Relaxed structures: Gd4Pd3PtBi4

In Gd4Pd3PtBi4, every Gd atom was replaced by Sc, Y, La or Lu. Each began in the structure of Gd4Pd3PtBi4, and the atoms and the lattice relaxed within its symmetry.

Gd4Pd3PtBi4 (P-43m), spin-polarized, relaxed in PBEsol:
{"group": "P-43m", "cell": {"a": 6.671}, "sites": [["Bi", "4e", 0.2485, 0.2485, 0.7515], ["Gd", "4e", 0.2514, 0.2514, 0.2514], ["Pd", "3d", 0, 0, 0.5], ["Pt", "1b", 0.5, 0.5, 0.5]]}

Gd4Pd3PtBi4 (P-43m), spin-polarized, relaxed in r2SCAN:
{"group": "P-43m", "cell": {"a": 6.734}, "sites": [["Bi", "4e", 0.2485, 0.2485, 0.7515], ["Gd", "4e", 0.2517, 0.2517, 0.2517], ["Pd", "3d", 0, 0, 0.5], ["Pt", "1b", 0.5, 0.5, 0.5]]}

Gd4Pd3PtBi4 (P-43m), spin-polarized, relaxed in HSE06:
{"group": "P-43m", "cell": {"a": 6.726}, "sites": [["Bi", "4e", 0.2491, 0.2491, 0.7509], ["Gd", "4e", 0.2513, 0.2513, 0.2513], ["Pd", "3d", 0, 0, 0.5], ["Pt", "1b", 0.5, 0.5, 0.5]]}

Sc4Pd3PtBi4 (P-43m), relaxed in r2SCAN:
{"group": "P-43m", "cell": {"a": 6.475}, "sites": [["Bi", "4e", 0.2474, 0.2474, 0.7526], ["Pd", "3d", 0, 0, 0.5], ["Pt", "1b", 0.5, 0.5, 0.5], ["Sc", "4e", 0.2531, 0.2531, 0.2531]]}

Sc4Pd3PtBi4 (P-43m), relaxed in HSE06:
{"group": "P-43m", "cell": {"a": 6.46}, "sites": [["Bi", "4e", 0.2478, 0.2478, 0.7522], ["Pd", "3d", 0, 0, 0.5], ["Pt", "1b", 0.5, 0.5, 0.5], ["Sc", "4e", 0.2529, 0.2529, 0.2529]]}

Y4Pd3PtBi4 (P-43m), relaxed in r2SCAN:
{"group": "P-43m", "cell": {"a": 6.693}, "sites": [["Bi", "4e", 0.2483, 0.2483, 0.7517], ["Pd", "3d", 0, 0, 0.5], ["Pt", "1b", 0.5, 0.5, 0.5], ["Y", "4e", 0.2519, 0.2519, 0.2519]]}

Y4Pd3PtBi4 (P-43m), relaxed in HSE06:
{"group": "P-43m", "cell": {"a": 6.676}, "sites": [["Bi", "4e", 0.2488, 0.2488, 0.7512], ["Pd", "3d", 0, 0, 0.5], ["Pt", "1b", 0.5, 0.5, 0.5], ["Y", "4e", 0.2515, 0.2515, 0.2515]]}

La4Pd3PtBi4 (P-43m), relaxed in r2SCAN:
{"group": "P-43m", "cell": {"a": 6.928}, "sites": [["Bi", "4e", 0.2493, 0.2493, 0.7507], ["La", "4e", 0.2513, 0.2513, 0.2513], ["Pd", "3d", 0, 0, 0.5], ["Pt", "1b", 0.5, 0.5, 0.5]]}

La4Pd3PtBi4 (P-43m), relaxed in HSE06:
{"group": "P-43m", "cell": {"a": 6.907}, "sites": [["Bi", "4e", 0.2502, 0.2502, 0.7498], ["La", "4e", 0.2507, 0.2507, 0.2507], ["Pd", "3d", 0, 0, 0.5], ["Pt", "1b", 0.5, 0.5, 0.5]]}

Lu4Pd3PtBi4 (P-43m), relaxed in r2SCAN:
{"group": "P-43m", "cell": {"a": 6.61}, "sites": [["Bi", "4e", 0.2478, 0.2478, 0.7522], ["Lu", "4e", 0.2523, 0.2523, 0.2523], ["Pd", "3d", 0, 0, 0.5], ["Pt", "1b", 0.5, 0.5, 0.5]]}

Lu4Pd3PtBi4 (P-43m), relaxed in HSE06:
{"group": "P-43m", "cell": {"a": 6.617}, "sites": [["Bi", "4e", 0.2484, 0.2484, 0.7516], ["Lu", "4e", 0.2519, 0.2519, 0.2519], ["Pd", "3d", 0, 0, 0.5], ["Pt", "1b", 0.5, 0.5, 0.5]]}

Sc4Pd3PtBi4 (P-43m), held on the lattice of Gd4Pd3PtBi4, relaxed in PBEsol:
{"group": "P-43m", "cell": {"a": 6.671}, "sites": [["Bi", "4e", 0.2471, 0.2471, 0.7529], ["Pd", "3d", 0, 0, 0.5], ["Pt", "1b", 0.5, 0.5, 0.5], ["Sc", "4e", 0.2551, 0.2551, 0.2551]]}

Sc4Pd3PtBi4 (P-43m), held on the lattice of Gd4Pd3PtBi4, relaxed in r2SCAN:
{"group": "P-43m", "cell": {"a": 6.734}, "sites": [["Bi", "4e", 0.2471, 0.2471, 0.7529], ["Pd", "3d", 0, 0, 0.5], ["Pt", "1b", 0.5, 0.5, 0.5], ["Sc", "4e", 0.2559, 0.2559, 0.2559]]}

Sc4Pd3PtBi4 (P-43m), held on the lattice of Gd4Pd3PtBi4, relaxed in HSE06:
{"group": "P-43m", "cell": {"a": 6.726}, "sites": [["Bi", "4e", 0.2476, 0.2476, 0.7524], ["Pd", "3d", 0, 0, 0.5], ["Pt", "1b", 0.5, 0.5, 0.5], ["Sc", "4e", 0.2557, 0.2557, 0.2557]]}
